Relaxed structures from a DFT study of interstitial Ru in Y3Al5O12 (Ia-3d)

They can include metastable forms and reference structures, such as a clean host or a free molecule. Learned potentials proposed many of the starting structures, and made any amorphous part.

A periodic cell (Al20O48RuY12, charge +2), relaxed in r2SCAN:
81
Lattice="6.0052 6.0052 -6.0052 6.0052 6.0052 6.0052 6.0052 -6.0052 -6.0052" pbc="T T T"
O 11.63 0.623 -10.334
Al 10.869 -0.859 -9.727
O 13.225 2.362 -8.593
Ru 11.218 1.342 -8.412
O 9.204 1.271 -8.334
Al 12.156 3.214 -7.435
O 8.368 3.428 -7.21
O 7.779 -0.396 -6.579
O 6.638 -4.177 -6.402
O 11.433 1.861 -6.385
O 12.675 4.332 -6.289
Y 14.924 4.507 -6.054
Al 9.038 -1.496 -6.045
Y 8.978 1.509 -6.024
Al 9.033 4.524 -6.008
O 6.629 1.773 -5.683
O 10.273 -0.346 -5.491
O 7.81 5.669 -5.42
O 13.807 6.44 -5.394
O 5.388 4.291 -5.317
O 8.437 -2.621 -4.792
O 14.35 2.585 -4.822
O 9.627 3.381 -4.794
Y 6.06 -2.922 -4.55
Al 6.099 2.869 -4.477
Y 11.988 3.042 -4.473
O 6.342 -0.603 -4.211
O 12.371 0.598 -4.185
O 11.661 5.425 -4.218
O 15.242 4.697 -3.722
O 8.64 1.194 -3.626
O 9.42 7.237 -3.602
O 4.802 2.426 -3.373
O 7.279 3.557 -3.383
O 13.176 8.459 -3.372
Y 7.633 5.946 -3.051
Y 4.493 0.048 -3.014
Al 7.496 0.005 -3.015
Y 10.487 0.001 -3.009
Al 9.043 2.982 -3.001
Al 14.939 2.957 -3.017
Al 10.562 6.024 -2.997
Y 13.567 6.009 -2.99
O 4.82 -2.523 -2.586
O 10.797 2.376 -2.633
O 13.2 3.604 -2.643
O 8.584 -1.244 -2.406
O 2.622 1.209 -2.4
O 9.432 4.792 -2.403
O 5.637 5.275 -2.1
O 6.376 0.626 -1.796
O 11.669 6.635 -1.785
Y 6.057 2.965 -1.491
Al 11.996 3.02 -1.514
Y 12.025 9.004 -1.517
O 3.603 3.365 -1.255
O 8.441 2.635 -1.216
O 9.641 8.663 -1.211
O 4.25 -0.363 -0.623
O 10.234 0.336 -0.61
O 7.765 6.358 -0.633
O 11.39 4.228 -0.384
Al 12.07 0.089 -0.088
Al 6.017 0.074 0.041
Y 3.036 1.521 -0.017
Al 9.047 1.515 0.016
Y 9.028 4.501 -0.005
Al 12.007 5.996 -0.03
Al 8.998 7.499 -0.026
Al 6.06 6.009 0.095
O 6.6 4.235 0.335
O 5.387 1.821 0.37
O 10.223 6.388 0.589
O 9.623 2.664 1.233
Al 5.981 3.044 1.491
O 8.659 4.803 2.411
O 4.785 3.659 2.632
Al 3.053 3.006 2.981
Al 8.922 3.026 2.995
Al 7.502 5.989 3.022
O 6.361 5.374 4.239

A periodic cell (Al20O48RuY12, charge +4, atomic moments summing to 1.9 μB), relaxed in r2SCAN:
81
Lattice="6.0052 6.0052 -6.0052 6.0052 6.0052 6.0052 6.0052 -6.0052 -6.0052" pbc="T T T"
O 11.616 0.776 -10.178
Al 10.844 -0.741 -9.638
O 13.221 2.255 -8.637
O 9.367 1.313 -8.362
Ru 11.291 1.522 -8.259
Al 12.67 3.766 -7.875
O 8.397 3.396 -7.234
O 7.781 -0.375 -6.599
O 6.6 -4.2 -6.436
O 11.342 1.661 -6.385
O 12.67 4.27 -6.262
Al 9.02 -1.513 -6.044
Y 8.935 1.497 -5.957
Al 9.031 4.507 -6.018
Y 14.948 4.501 -5.94
Al 12.001 6.036 -5.934
O 6.601 1.82 -5.653
O 10.232 -0.399 -5.406
O 7.788 5.655 -5.412
O 13.805 6.418 -5.38
O 5.385 4.403 -5.212
O 8.419 -2.657 -4.798
O 14.378 2.575 -4.804
O 9.601 3.362 -4.792
Y 6.065 -2.897 -4.697
Y 11.996 2.998 -4.55
Al 6.073 2.931 -4.446
O 6.321 -0.589 -4.26
O 12.36 0.559 -4.184
O 11.683 5.389 -4.201
O 15.252 4.715 -3.667
O 8.65 1.183 -3.618
O 9.441 7.192 -3.608
O 4.798 2.416 -3.354
O 13.179 8.43 -3.361
O 7.255 3.584 -3.324
Y 4.457 0.096 -3.058
Al 7.446 0.077 -3.086
Al 9.101 8.928 -3.068
Y 10.508 0 -3.021
Al 9.056 2.982 -2.986
Al 14.932 2.954 -3
Y 7.679 5.911 -3.045
Al 10.586 5.99 -2.991
Y 13.559 6.002 -2.988
O 10.79 2.335 -2.676
O 13.198 3.599 -2.679
O 5.016 -2.475 -2.607
O 8.242 -1.38 -2.395
O 2.601 1.205 -2.385
O 9.45 4.769 -2.395
O 5.599 5.458 -2.001
O 6.349 0.565 -1.805
O 11.674 6.661 -1.792
Al 11.986 3.001 -1.585
Y 6.053 2.896 -1.465
Y 12.024 8.998 -1.515
O 8.441 2.61 -1.214
O 3.614 3.361 -1.248
O 9.601 8.692 -1.221
O 4.242 -0.376 -0.621
O 10.227 0.311 -0.59
O 7.752 6.334 -0.623
O 11.396 4.23 -0.455
Al 12.067 0.07 -0.088
Al 11.981 6.02 -0.057
Y 3.038 1.495 -0.037
Al 9.039 1.506 0.027
Y 9.019 4.496 -0.018
Al 8.977 7.494 -0.04
Al 6.036 5.914 0.111
O 6.595 4.18 0.338
O 5.381 1.78 0.388
O 10.212 6.384 0.56
O 9.63 2.668 1.247
Al 5.965 3.008 1.504
O 8.663 4.803 2.415
O 4.762 3.656 2.645
Al 8.888 3.058 2.97
Al 7.494 5.979 3.035
O 6.351 5.344 4.246

A periodic cell (Al20O48RuY12), relaxed in r2SCAN:
81
Lattice="6.0052 6.0052 -6.0052 6.0052 6.0052 6.0052 6.0052 -6.0052 -6.0052" pbc="T T T"
O 11.474 0.656 -10.356
Al 10.491 0.028 -9.038
O 13.285 2.571 -8.629
O 9.368 1.241 -8.415
Al 12.007 3.031 -7.517
O 8.41 3.38 -7.239
O 7.805 -0.342 -6.644
O 6.567 -4.201 -6.469
O 11.412 1.805 -6.392
O 12.612 4.237 -6.382
Al 9.032 -1.46 -6.045
Y 8.998 1.519 -6.026
Al 9.014 4.515 -6.033
Y 15.01 4.523 -6.023
Al 11.953 0.021 -5.931
O 6.613 1.798 -5.668
O 7.735 5.625 -5.573
O 10.208 -0.328 -5.374
O 13.801 6.391 -5.418
O 8.45 -2.54 -4.808
O 14.408 2.667 -4.8
O 9.609 3.39 -4.807
Y 6.016 -2.93 -4.549
Al 5.984 2.987 -4.532
Y 12.022 3.023 -4.521
O 6.377 -0.568 -4.231
O 12.364 0.63 -4.204
O 11.654 5.413 -4.243
Ru 7.507 6.945 -3.944
O 9.544 7.352 -3.659
O 8.658 1.202 -3.631
O 15.368 4.808 -3.629
O 4.772 2.399 -3.39
O 7.232 3.437 -3.382
O 13.226 8.421 -3.389
Al 3.002 -3.001 -3.002
Al 9.066 -2.918 -3.021
Y 4.504 0.005 -3.009
Al 7.519 0.005 -3.019
Y 10.511 0.011 -3.014
Al 9.069 2.93 -3.023
Al 15.001 3.03 -3.027
Al 10.53 6.035 -3.031
Y 13.512 6.026 -3.022
O 10.813 2.371 -2.674
O 13.215 3.642 -2.659
O 4.787 -2.384 -2.649
O 8.661 -1.177 -2.386
O 2.634 1.229 -2.434
O 9.565 4.72 -2.369
Y 7.511 5.377 -2.375
O 6.378 0.603 -1.801
O 11.657 6.633 -1.806
O 5.452 5.372 -1.717
Y 5.947 2.891 -1.49
Al 11.988 3.043 -1.54
Y 12.017 9.025 -1.52
O 8.423 2.668 -1.219
O 3.597 3.381 -1.245
O 9.633 8.651 -1.216
O 10.191 0.378 -0.671
O 4.225 -0.355 -0.62
O 11.418 4.25 -0.378
O 7.784 6.386 -0.434
Al 11.955 0.018 -0.085
Y 2.993 1.538 -0.071
Al 6.008 0 -0.001
Al 9.01 1.512 -0.016
Al 12.025 6.031 -0.027
Al 9.032 7.536 0.016
Y 9.072 4.496 0.114
O 6.595 4.223 0.335
O 5.423 1.79 0.357
O 11.387 10.223 0.358
O 10.244 6.395 0.605
O 9.591 2.645 1.213
Al 6.007 3.019 1.489
O 8.637 4.803 2.399
O 4.825 3.672 2.624
Al 7.497 6.022 2.998
O 6.355 5.388 4.18

A periodic cell (Al20O48RuY12, charge +1, atomic moments summing to 1 μB), relaxed in r2SCAN:
81
Lattice="6.0052 6.0052 -6.0052 6.0052 6.0052 6.0052 6.0052 -6.0052 -6.0052" pbc="T T T"
O 11.54 0.675 -10.3
Al 10.489 0.027 -9.02
Al 9.012 3.005 -9
O 13.258 2.504 -8.655
O 9.371 1.244 -8.411
Al 11.996 3.018 -7.518
O 8.411 3.393 -7.231
O 7.802 -0.34 -6.644
O 6.57 -4.195 -6.447
O 11.408 1.797 -6.391
O 12.61 4.229 -6.396
Al 9.027 -1.457 -6.042
Y 8.997 1.523 -6.021
Al 9.025 4.516 -6.021
Y 14.999 4.523 -6.026
Al 12.008 5.998 -6.007
Al 11.947 0.019 -5.922
O 6.611 1.805 -5.673
O 7.763 5.652 -5.507
O 10.204 -0.334 -5.365
O 13.792 6.395 -5.424
O 8.446 -2.561 -4.813
O 14.411 2.67 -4.807
O 9.613 3.388 -4.799
Y 6.009 -2.869 -4.564
Al 5.982 2.993 -4.536
Y 12.024 3.019 -4.526
O 6.379 -0.566 -4.24
O 12.362 0.622 -4.202
O 11.65 5.409 -4.247
Ru 7.508 6.936 -3.933
O 9.481 7.297 -3.678
O 8.659 1.2 -3.624
O 15.376 4.821 -3.642
O 4.77 2.403 -3.394
O 7.229 3.436 -3.378
O 13.234 8.427 -3.392
Al 9.074 -2.902 -3.026
Y 4.505 0.013 -3.016
Al 7.514 0.009 -3.02
Y 10.51 0.013 -3.015
Al 9.075 2.921 -3.022
Al 15.002 3.042 -3.042
Al 10.532 6.017 -3.029
Y 13.514 6.032 -3.029
O 4.796 -2.377 -2.658
O 10.817 2.363 -2.669
O 13.219 3.642 -2.663
O 8.646 -1.189 -2.397
O 2.631 1.238 -2.436
O 9.561 4.713 -2.37
Y 7.508 5.325 -2.322
O 6.373 0.603 -1.801
O 11.651 6.644 -1.818
O 5.456 5.373 -1.711
Y 5.938 2.864 -1.487
Al 11.994 3.04 -1.546
Y 12.027 9.029 -1.52
O 3.597 3.395 -1.255
O 8.417 2.68 -1.215
O 9.617 8.648 -1.238
O 4.214 -0.345 -0.626
O 10.194 0.382 -0.65
O 11.419 4.258 -0.392
O 7.787 6.381 -0.433
Al 11.947 0.024 -0.101
Y 3.002 1.561 -0.133
Al 9.002 1.519 -0.015
Al 12.025 6.045 -0.04
Al 9.034 7.539 0.01
Y 9.079 4.491 0.14
O 6.598 4.218 0.324
O 5.4 1.786 0.367
O 11.403 10.246 0.36
O 10.246 6.398 0.6
O 9.616 2.636 1.217
Al 6.014 3.017 1.484
O 8.643 4.803 2.4
O 4.822 3.652 2.621
Al 7.502 6.023 2.993
O 6.369 5.4 4.192

A periodic cell (Al20O48RuY12, charge +3, atomic moments summing to 1 μB), relaxed in r2SCAN:
81
Lattice="6.0052 6.0052 -6.0052 6.0052 6.0052 6.0052 6.0052 -6.0052 -6.0052" pbc="T T T"
O 11.624 0.622 -10.27
Al 10.889 -0.916 -9.707
O 13.192 2.332 -8.621
Ru 11.181 1.371 -8.431
O 9.259 1.261 -8.349
Al 12.178 3.254 -7.475
O 8.37 3.399 -7.211
O 7.78 -0.383 -6.591
O 11.462 1.841 -6.481
O 6.631 -4.181 -6.389
O 12.672 4.324 -6.281
Al 9.041 -1.488 -6.05
Y 8.935 1.502 -5.968
Al 9.032 4.513 -6.012
Y 14.93 4.514 -6.047
O 6.627 1.774 -5.676
O 10.268 -0.326 -5.488
O 7.805 5.66 -5.414
O 13.803 6.437 -5.391
O 5.404 4.301 -5.313
O 8.438 -2.613 -4.794
O 14.347 2.59 -4.821
O 9.634 3.362 -4.799
Y 6.075 -2.884 -4.591
Al 6.114 2.874 -4.472
Y 11.996 3.033 -4.46
O 6.334 -0.596 -4.212
O 12.363 0.605 -4.204
O 11.661 5.416 -4.216
O 15.245 4.705 -3.714
O 8.629 1.2 -3.622
O 9.42 7.237 -3.602
O 4.807 2.466 -3.368
O 7.274 3.577 -3.361
O 13.188 8.442 -3.363
Al 7.49 0.006 -3.013
Y 10.484 -0.005 -3.001
Y 4.474 0.086 -3.028
Al 9.053 2.981 -2.985
Al 14.93 2.965 -3.01
Y 7.676 5.933 -3.04
Al 10.566 6.025 -2.998
Y 13.547 5.992 -3.003
O 4.816 -2.535 -2.603
O 10.798 2.357 -2.633
O 13.192 3.607 -2.644
O 8.56 -1.258 -2.404
O 2.615 1.222 -2.399
O 9.446 4.784 -2.403
O 5.616 5.331 -2.064
O 6.363 0.621 -1.799
O 11.67 6.647 -1.789
Y 6.062 2.934 -1.466
Al 11.991 3.013 -1.516
Y 12.01 9.006 -1.518
O 3.61 3.368 -1.252
O 8.445 2.63 -1.209
O 9.622 8.668 -1.217
O 4.247 -0.376 -0.634
O 10.245 0.333 -0.586
O 7.767 6.349 -0.639
O 11.391 4.235 -0.398
Al 12.075 0.08 -0.093
Al 6.011 0.067 0.045
Y 3.037 1.518 -0.014
Al 9.048 1.511 0.026
Y 9.041 4.5 -0.006
Al 11.997 6.003 -0.041
Al 8.994 7.502 -0.028
Al 6.064 5.972 0.09
O 6.606 4.218 0.339
O 5.382 1.806 0.379
O 10.223 6.398 0.59
O 9.626 2.662 1.244
Al 5.988 3.025 1.495
O 8.656 4.816 2.408
O 4.796 3.66 2.629
Al 3.07 3.006 2.97
Al 8.907 3.061 2.987
Al 7.497 6.005 3.014
O 6.365 5.376 4.231

A periodic cell (Al20O48RuY12, charge +6, atomic moments summing to 1.9 μB), relaxed in r2SCAN:
81
Lattice="6.0052 6.0052 -6.0052 6.0052 6.0052 6.0052 6.0052 -6.0052 -6.0052" pbc="T T T"
O 11.621 0.858 -10.002
O 13.148 2.199 -8.574
O 9.401 1.306 -8.344
Ru 11.193 1.466 -8.337
Al 12.697 3.736 -7.819
O 8.409 3.36 -7.256
O 7.758 -0.34 -6.6
O 11.47 1.675 -6.532
O 6.578 -4.232 -6.405
O 12.692 4.284 -6.226
Al 9.039 4.504 -6.058
Al 8.968 -1.447 -5.954
Y 8.852 1.518 -5.893
Y 15.072 4.529 -5.884
Al 11.988 5.999 -5.925
O 6.59 1.804 -5.577
O 10.231 -0.332 -5.415
O 7.797 5.649 -5.431
O 13.807 6.454 -5.399
O 8.411 -2.661 -4.8
O 14.351 2.559 -4.828
O 9.631 3.358 -4.83
Y 6.08 -2.888 -4.68
Y 11.954 3.004 -4.576
Al 6.105 3.076 -4.49
O 6.3 -0.619 -4.256
O 12.373 0.587 -4.243
O 11.646 5.411 -4.203
O 8.636 1.178 -3.603
O 15.199 4.726 -3.635
O 9.389 7.192 -3.623
O 13.177 8.421 -3.368
O 7.321 3.594 -3.322
O 4.872 2.758 -3.218
Al 7.465 0.017 -3.115
Y 4.468 0.126 -3.063
Al 14.674 2.9 -3.095
Y 7.646 5.859 -3.082
Al 9.102 8.926 -3.059
Y 10.528 0.003 -3.037
Al 9.112 2.994 -3.011
Al 10.548 6.011 -2.985
Y 13.479 6.034 -3.04
O 10.795 2.305 -2.708
O 13.094 3.604 -2.684
O 5.003 -2.551 -2.562
Al 4.451 4.437 -2.544
O 8.234 -1.429 -2.414
O 2.611 1.244 -2.398
O 9.457 4.761 -2.405
O 6.367 0.497 -1.826
O 5.604 5.515 -1.829
O 11.642 6.672 -1.784
Al 11.927 2.969 -1.558
Y 11.966 9.002 -1.485
Y 6.427 2.667 -1.39
O 3.57 3.554 -1.282
O 8.588 2.592 -1.202
O 9.566 8.686 -1.239
O 4.237 -0.374 -0.666
O 10.274 0.334 -0.584
O 7.785 6.293 -0.636
O 11.382 4.23 -0.44
Al 8.965 7.492 -0.071
Y 3.033 1.495 -0.03
Y 9.078 4.52 -0.016
Al 11.965 6.041 -0.049
Al 9.118 1.494 0.085
Al 6.079 5.874 0.092
O 6.63 4.132 0.33
O 5.358 1.765 0.368
O 11.463 10.302 0.44
O 10.22 6.438 0.603
O 9.639 2.678 1.299
Al 5.944 2.994 1.504
O 8.7 4.851 2.4
O 4.747 3.654 2.627
Al 8.824 3.13 2.939
Al 7.502 6.011 2.975
O 6.387 5.355 4.152
Al 6.075 5.97 5.839

A periodic cell (Al20O48RuY12, charge +5, atomic moments summing to 2.8 μB), relaxed in r2SCAN:
81
Lattice="6.0052 6.0052 -6.0052 6.0052 6.0052 6.0052 6.0052 -6.0052 -6.0052" pbc="T T T"
O 11.587 0.773 -10.151
Al 10.873 -0.796 -9.672
O 13.152 2.235 -8.587
O 9.412 1.323 -8.35
Ru 11.259 1.503 -8.256
Al 12.671 3.81 -7.883
O 8.406 3.374 -7.246
O 7.788 -0.369 -6.602
O 6.596 -4.207 -6.433
O 11.343 1.675 -6.408
O 12.661 4.265 -6.258
Al 9.026 -1.509 -6.038
Al 9.036 4.502 -6.03
Y 8.917 1.497 -5.92
Y 14.945 4.499 -5.942
Al 11.994 6.028 -5.928
O 6.608 1.806 -5.646
O 10.242 -0.382 -5.409
O 7.785 5.649 -5.42
O 13.803 6.415 -5.379
O 5.399 4.39 -5.237
O 8.416 -2.658 -4.79
O 14.384 2.582 -4.799
O 9.598 3.365 -4.792
Y 6.061 -2.908 -4.706
Y 12.004 3.003 -4.538
Al 6.087 2.924 -4.45
O 6.312 -0.615 -4.247
O 12.36 0.576 -4.186
O 11.678 5.387 -4.195
O 15.261 4.731 -3.656
O 8.643 1.191 -3.615
O 9.426 7.197 -3.599
O 4.807 2.441 -3.35
O 13.187 8.419 -3.36
O 7.244 3.606 -3.313
Y 4.448 0.131 -3.075
Al 7.447 0.074 -3.096
Y 7.701 5.899 -3.064
Y 10.511 0.004 -3.014
Al 9.063 2.985 -2.98
Al 14.933 2.968 -2.991
Al 10.583 5.996 -2.986
Y 13.54 5.993 -3
O 10.794 2.333 -2.675
O 13.198 3.609 -2.676
O 5 -2.527 -2.585
O 8.243 -1.388 -2.405
O 2.6 1.222 -2.381
O 9.454 4.769 -2.393
O 5.58 5.529 -2.002
O 6.348 0.54 -1.809
O 11.676 6.663 -1.793
Al 11.987 3 -1.583
Y 6.071 2.859 -1.452
Y 12.017 8.991 -1.513
O 8.445 2.603 -1.214
O 3.631 3.372 -1.244
O 9.59 8.692 -1.23
O 4.241 -0.378 -0.633
O 10.234 0.307 -0.586
O 7.744 6.33 -0.624
O 11.396 4.228 -0.453
Al 11.98 6.013 -0.061
Y 3.04 1.496 -0.043
Al 9.042 1.501 0.031
Y 9.026 4.499 -0.026
Al 8.971 7.497 -0.041
Al 6.052 5.903 0.136
O 6.595 4.173 0.332
O 5.379 1.769 0.396
O 10.215 6.392 0.555
O 9.624 2.67 1.255
Al 5.971 3 1.503
O 8.667 4.825 2.405
O 4.773 3.658 2.64
Al 3.115 2.934 2.933
Al 8.863 3.095 2.946
Al 7.497 5.998 3.03
O 6.361 5.337 4.227
Al 6.07 6.061 5.883

A periodic cell (Al20O48RuY12, charge +6, atomic moments summing to 1.9 μB), relaxed in r2SCAN:
81
Lattice="6.0052 6.0052 -6.0052 6.0052 6.0052 6.0052 6.0052 -6.0052 -6.0052" pbc="T T T"
O 11.65 0.573 -10.16
Al 9.062 -2.892 -8.966
Al 10.478 -0.055 -8.994
O 13.195 2.416 -8.604
O 9.332 1.157 -8.418
Al 11.95 3.008 -7.501
O 8.413 3.425 -7.348
O 7.77 -0.369 -6.672
O 11.358 1.757 -6.412
O 6.595 -4.295 -6.334
O 12.553 4.211 -6.311
Al 8.958 -1.467 -6.007
Al 6.045 -0.067 -6.012
Al 11.899 -0.057 -6.019
Y 8.992 1.477 -5.991
Y 14.988 4.483 -6.02
Al 17.839 6.036 -5.866
O 6.587 1.762 -5.655
O 7.937 5.534 -5.539
O 10.165 -0.373 -5.387
O 13.77 6.341 -5.327
Al 9.618 4.844 -5.188
O 8.369 -2.588 -4.773
O 9.62 3.217 -4.749
Y 6.009 -3.008 -4.501
Y 11.912 2.904 -4.501
Al 6.014 2.996 -4.506
O 11.203 5.378 -4.408
O 12.221 0.614 -4.253
O 6.426 -0.641 -4.229
O 15.356 4.759 -3.67
O 8.637 1.158 -3.615
O 9.285 7.217 -3.617
O 4.759 2.38 -3.36
O 7.214 3.61 -3.378
O 13.223 8.393 -3.342
Y 4.673 0.019 -3.102
Al 15.053 8.822 -3.136
Al 8.945 -2.968 -2.992
Al 7.547 -0.052 -2.995
Y 10.486 -0.017 -3.008
Al 8.954 2.894 -2.98
Y 13.499 5.978 -2.979
Al 10.422 6.061 -2.937
Y 7.424 6.059 -2.834
O 4.717 -2.416 -2.67
O 13.222 3.543 -2.692
O 10.766 2.352 -2.59
O 9.319 4.782 -2.464
O 8.644 -1.242 -2.331
O 2.532 1.031 -2.226
O 6.382 0.552 -1.789
O 5.574 5.346 -1.759
O 11.612 6.571 -1.807
Ru 2.192 -0.802 -1.511
Al 12.02 2.938 -1.5
Y 6.017 3.01 -1.498
Y 11.843 8.839 -1.5
O 8.35 2.567 -1.234
O 3.558 3.371 -1.206
O 9.58 8.608 -1.196
O 4.039 -0.457 -0.791
O 10.168 0.318 -0.582
O 7.787 6.315 -0.511
O 11.431 4.183 -0.393
Y 9.066 4.415 -0.155
Al 9.074 7.42 -0.067
Al 6.12 0.05 -0.035
Al 8.957 1.464 -0.008
Y 3.026 1.663 0.107
O 11.397 10.213 0.346
O 5.388 1.753 0.365
O 6.612 4.209 0.381
O 10.223 6.283 0.623
O 9.588 2.632 1.16
O 8.384 8.209 1.4
Al 6.004 3.008 1.509
Al 7.854 6.611 2.15
O 8.537 4.935 2.522
O 4.766 3.579 2.652
O 6.417 5.392 4.341

A periodic cell (Al20O48RuY12, charge +4, atomic moments summing to 1.9 μB), relaxed in r2SCAN:
81
Lattice="6.0052 6.0052 -6.0052 6.0052 6.0052 6.0052 6.0052 -6.0052 -6.0052" pbc="T T T"
O 11.588 0.596 -10.209
Al 10.457 0.002 -8.997
O 13.239 2.458 -8.674
O 9.302 1.204 -8.402
Al 12.013 3.028 -7.513
O 8.358 3.397 -7.242
O 6.595 -4.226 -6.366
O 7.781 -0.399 -6.423
O 11.403 1.771 -6.381
O 12.596 4.24 -6.376
Al 9.115 -1.557 -6.234
Y 9.044 1.59 -6.137
Al 8.954 4.509 -6.009
Al 6.028 5.97 -5.984
Al 11.881 5.996 -5.989
Y 15.065 4.446 -5.9
O 6.591 1.747 -5.662
O 13.799 6.362 -5.577
O 7.763 5.624 -5.352
O 10.023 -0.393 -5.212
O 8.394 -2.52 -4.815
O 14.358 2.606 -4.797
O 9.584 3.36 -4.822
Y 5.895 -3.096 -4.502
Al 6.015 2.966 -4.506
Y 12.012 3.017 -4.516
O 6.266 -0.676 -4.265
Ru 8.09 -0.584 -4.299
O 12.387 0.584 -4.235
O 11.601 5.396 -4.242
O 15.329 4.803 -3.624
O 9.326 7.191 -3.618
O 8.56 1.222 -3.543
O 4.754 2.388 -3.428
O 13.203 8.41 -3.411
O 7.209 3.58 -3.326
Al 9.035 3.087 -3.067
Y 13.451 6.043 -3.114
Y 4.494 0.008 -2.989
Y 7.455 5.982 -2.997
Al 10.471 5.983 -3.019
Al 9.042 8.88 -2.954
Y 10.687 0.061 -2.909
O 10.779 2.403 -2.653
O 4.763 -2.414 -2.621
O 13.224 3.641 -2.62
O 8.564 -0.97 -2.389
O 2.625 1.203 -2.407
O 9.346 4.771 -2.375
Al 7.881 0.7 -1.942
O 11.636 6.595 -1.835
O 6.201 0.698 -1.72
O 5.507 5.408 -1.713
Y 5.885 3.04 -1.507
Al 12.008 3.007 -1.506
Y 12.015 9.01 -1.504
O 8.396 2.352 -1.261
O 3.622 3.273 -1.305
O 9.58 8.663 -1.201
O 7.788 6.367 -0.657
O 4.146 -0.371 -0.61
O 10.236 0.341 -0.607
O 11.362 4.208 -0.378
Al 11.868 6.03 -0.101
Y 2.957 1.44 -0.022
Y 8.986 4.506 0
Al 6.087 6.045 -0.011
Al 8.973 7.5 -0.011
Al 9.124 1.474 0.14
O 5.309 1.806 0.407
O 6.556 4.232 0.35
O 11.42 10.207 0.375
O 10.175 6.356 0.576
O 9.617 2.665 1.248
Al 5.95 3.022 1.506
O 8.644 4.786 2.352
O 4.726 3.629 2.666
Al 8.973 8.956 2.949
Al 8.971 3.046 3.008
Al 7.541 5.988 2.979
O 6.429 5.395 4.227

A periodic cell (Al20O48RuY12, charge +3, atomic moments summing to 1 μB), relaxed in r2SCAN:
81
Lattice="6.0052 6.0052 -6.0052 6.0052 6.0052 6.0052 6.0052 -6.0052 -6.0052" pbc="T T T"
O 11.642 0.727 -10.244
Al 10.839 -0.734 -9.63
O 13.244 2.273 -8.644
O 9.349 1.283 -8.393
Ru 11.297 1.5 -8.295
Al 12.632 3.739 -7.848
O 8.41 3.392 -7.236
O 7.786 -0.367 -6.604
O 6.609 -4.206 -6.444
O 11.384 1.709 -6.346
O 12.677 4.292 -6.248
Al 9.012 -1.512 -6.043
Y 8.982 1.495 -5.987
Al 9.04 4.505 -6.017
Y 14.949 4.5 -5.944
Al 12.004 6.052 -5.929
O 6.611 1.818 -5.658
O 10.232 -0.401 -5.41
O 7.792 5.64 -5.421
O 13.807 6.428 -5.373
O 5.371 4.378 -5.23
O 8.417 -2.648 -4.797
O 14.376 2.57 -4.806
O 9.599 3.361 -4.791
Y 6.037 -2.94 -4.663
Y 11.987 3 -4.551
Al 6.07 2.921 -4.449
O 6.329 -0.575 -4.261
O 12.362 0.553 -4.179
O 11.674 5.4 -4.199
O 15.249 4.705 -3.672
O 8.655 1.179 -3.618
O 9.44 7.199 -3.613
O 4.794 2.408 -3.352
O 13.181 8.443 -3.361
O 7.257 3.569 -3.331
Al 7.447 0.076 -3.076
Al 9.081 8.931 -3.062
Y 10.512 0.003 -3.023
Y 4.458 0.065 -3.044
Al 14.931 2.945 -3.002
Al 9.051 2.984 -2.988
Y 7.657 5.933 -3.041
Al 10.571 5.992 -2.989
Y 13.554 5.998 -2.983
O 10.789 2.342 -2.665
O 13.2 3.597 -2.672
O 5 -2.405 -2.609
O 8.232 -1.379 -2.376
O 2.609 1.195 -2.385
O 9.435 4.773 -2.395
O 5.605 5.403 -2
O 6.349 0.58 -1.798
O 11.666 6.655 -1.789
Al 11.99 3.005 -1.571
Y 6.04 2.927 -1.466
Y 12.027 8.993 -1.512
O 8.433 2.614 -1.213
O 3.605 3.354 -1.246
O 9.609 8.693 -1.215
O 4.244 -0.362 -0.61
O 10.218 0.308 -0.607
O 7.765 6.336 -0.632
O 11.397 4.225 -0.434
Al 12.064 0.067 -0.078
Y 3.02 1.494 -0.024
Al 9.039 1.505 0.018
Y 9.025 4.502 -0.023
Al 11.989 6.015 -0.049
Al 8.984 7.494 -0.039
Al 6.025 5.954 0.083
O 6.593 4.202 0.341
O 5.382 1.797 0.386
O 10.214 6.385 0.568
O 9.633 2.665 1.235
Al 5.966 3.025 1.504
O 8.659 4.795 2.408
O 4.756 3.66 2.647
Al 8.919 3.044 2.974
Al 7.497 5.973 3.036
O 6.354 5.337 4.246
